Relaxed structures: Ti

The amount of La in Ti was varied, by putting it in place of one Ti atom (14-fold site) in cells of 36, 18 and 9 atoms. In each cell the atoms and the lattice relaxed.

Ti (P6/mmm), relaxed in LAK (VASP):
{"group": "P6/mmm", "cell": {"a": 4.659, "c": 2.851}, "sites": [["Ti", "1a", 0, 0, 0], ["Ti", "2d", "1/3", "2/3", 0.5]]}

Ti (P6/mmm), relaxed in HSE03 (our DFT code):
{"group": "P6/mmm", "cell": {"a": 4.565, "c": 2.816}, "sites": [["Ti", "1a", 0, 0, 0], ["Ti", "2d", "1/3", "2/3", 0.5]]}

La substituting for Ti (14-fold site) in Ti (P6/mmm), 2.78% La, relaxed in r2SCAN (our DFT code):
{"group": "P6/mmm", "cell": {"a": 9.199, "c": 8.551}, "sites": [["La", "1a", 0, 0, 0], ["Ti", "2d", "1/3", "2/3", 0.5], ["Ti", "2e", 0, 0, 0.3385], ["Ti", "3f", 0, 0.5, 0], ["Ti", "4h", "1/3", "2/3", 0.1692], ["Ti", "6i", 0, 0.5, 0.3344], ["Ti", "6m", 0.1672, 0.3345, 0.5], ["Ti", "12o", 0.1708, 0.3416, 0.1746]]}

La substituting for Ti (14-fold site) in Ti (P6/mmm), 2.78% La, relaxed in PBEsol (our DFT code):
{"group": "P6/mmm", "cell": {"a": 9.099, "c": 8.454}, "sites": [["La", "1a", 0, 0, 0], ["Ti", "2d", "1/3", "2/3", 0.5], ["Ti", "2e", 0, 0, 0.3384], ["Ti", "3f", 0, 0.5, 0], ["Ti", "4h", "1/3", "2/3", 0.1692], ["Ti", "6i", 0, 0.5, 0.3343], ["Ti", "6m", 0.1674, 0.3347, 0.5], ["Ti", "12o", 0.1708, 0.3415, 0.1746]]}

La substituting for Ti (14-fold site) in Ti (P6/mmm), 2.78% La, relaxed in HSE06 (our DFT code):
{"group": "P6/mmm", "cell": {"a": 9.183, "c": 8.538}, "sites": [["La", "1a", 0, 0, 0], ["Ti", "2d", "1/3", "2/3", 0.5], ["Ti", "2e", 0, 0, 0.3397], ["Ti", "3f", 0, 0.5, 0], ["Ti", "4h", "1/3", "2/3", 0.169], ["Ti", "6i", 0, 0.5, 0.3345], ["Ti", "6m", 0.1671, 0.3342, 0.5], ["Ti", "12o", 0.1707, 0.3413, 0.1743]]}

La substituting for Ti (14-fold site) in Ti (P6/mmm), 2.78% La, relaxed in HSE03 (our DFT code):
{"group": "P6/mmm", "cell": {"a": 9.187, "c": 8.544}, "sites": [["La", "1a", 0, 0, 0], ["Ti", "2d", "1/3", "2/3", 0.5], ["Ti", "2e", 0, 0, 0.3397], ["Ti", "3f", 0, 0.5, 0], ["Ti", "4h", "1/3", "2/3", 0.1691], ["Ti", "6i", 0, 0.5, 0.3344], ["Ti", "6m", 0.1672, 0.3343, 0.5], ["Ti", "12o", 0.1707, 0.3414, 0.1744]]}

La substituting for Ti (14-fold site) in Ti (P6/mmm), 5.56% La, relaxed in r2SCAN (our DFT code):
{"group": "R-3m", "cell": {"a": 8.032, "c": 17.242}, "sites": [["La", "3a", 0, 0, 0], ["Ti", "3b", 0, 0, 0.5], ["Ti", "6c", 0, 0, 0.1702], ["Ti", "6c", 0, 0, 0.3337], ["Ti", "36i", 0.001, 0.3419, 0.0865]]}

La substituting for Ti (14-fold site) in Ti (P6/mmm), 5.56% La, relaxed in PBEsol (our DFT code):
{"group": "R-3m", "cell": {"a": 7.942, "c": 17.049}, "sites": [["La", "3a", 0, 0, 0], ["Ti", "3b", 0, 0, 0.5], ["Ti", "6c", 0, 0, 0.1703], ["Ti", "6c", 0, 0, 0.3335], ["Ti", "36i", 0.0008, 0.3414, 0.0864]]}

La substituting for Ti (14-fold site) in Ti (P6/mmm), 5.56% La, relaxed in HSE06 (our DFT code):
{"group": "R-3m", "cell": {"a": 8.019, "c": 17.236}, "sites": [["La", "3a", 0, 0, 0], ["Ti", "3b", 0, 0, 0.5], ["Ti", "6c", 0, 0, 0.1705], ["Ti", "6c", 0, 0, 0.3341], ["Ti", "36i", 0.0015, 0.343, 0.0864]]}

La substituting for Ti (14-fold site) in Ti (P6/mmm), 5.56% La, relaxed in HSE03 (our DFT code):
{"group": "R-3m", "cell": {"a": 8.023, "c": 17.241}, "sites": [["La", "3a", 0, 0, 0], ["Ti", "3b", 0, 0, 0.5], ["Ti", "6c", 0, 0, 0.1707], ["Ti", "6c", 0, 0, 0.334], ["Ti", "36i", 0.0012, 0.3426, 0.0864]]}

La substituting for Ti (14-fold site) in Ti (P6/mmm), 11.1% La, relaxed in r2SCAN (our DFT code):
{"group": "R-3m", "cell": {"a": 8.181, "c": 8.716}, "sites": [["La", "3a", 0, 0, 0], ["Ti", "6c", 0, 0, 0.3421], ["Ti", "18g", 0, 0.3242, 0.5]]}

La substituting for Ti (14-fold site) in Ti (P6/mmm), 11.1% La, relaxed in PBEsol (our DFT code):
{"group": "R-3m", "cell": {"a": 8.082, "c": 8.601}, "sites": [["La", "3a", 0, 0, 0], ["Ti", "6c", 0, 0, 0.3421], ["Ti", "18g", 0, 0.3246, 0.5]]}

La substituting for Ti (14-fold site) in Ti (P6/mmm), 11.1% La, relaxed in LDA (Quantum ESPRESSO):
{"group": "R-3m", "cell": {"a": 7.982, "c": 8.491}, "sites": [["La", "3a", 0, 0, 0], ["Ti", "6c", 0, 0, 0.3422], ["Ti", "18g", 0, 0.3244, 0.5]]}

La substituting for Ti (14-fold site) in Ti (P6/mmm), 11.1% La, relaxed in LAK (VASP):
{"group": "R-3m", "cell": {"a": 8.325, "c": 8.843}, "sites": [["La", "3a", 0, 0, 0], ["Ti", "6c", 0, 0, 0.3424], ["Ti", "18g", 0, 0.3236, 0.5]]}

La substituting for Ti (14-fold site) in Ti (P6/mmm), 11.1% La, relaxed in HSE06 (our DFT code):
{"group": "R-3m", "cell": {"a": 8.174, "c": 8.732}, "sites": [["La", "3a", 0, 0, 0], ["Ti", "6c", 0, 0, 0.3437], ["Ti", "18g", 0, 0.323, 0.5]]}

La substituting for Ti (14-fold site) in Ti (P6/mmm), 11.1% La, relaxed in HSE03 (our DFT code):
{"group": "R-3m", "cell": {"a": 8.179, "c": 8.736}, "sites": [["La", "3a", 0, 0, 0], ["Ti", "6c", 0, 0, 0.3438], ["Ti", "18g", 0, 0.323, 0.5]]}
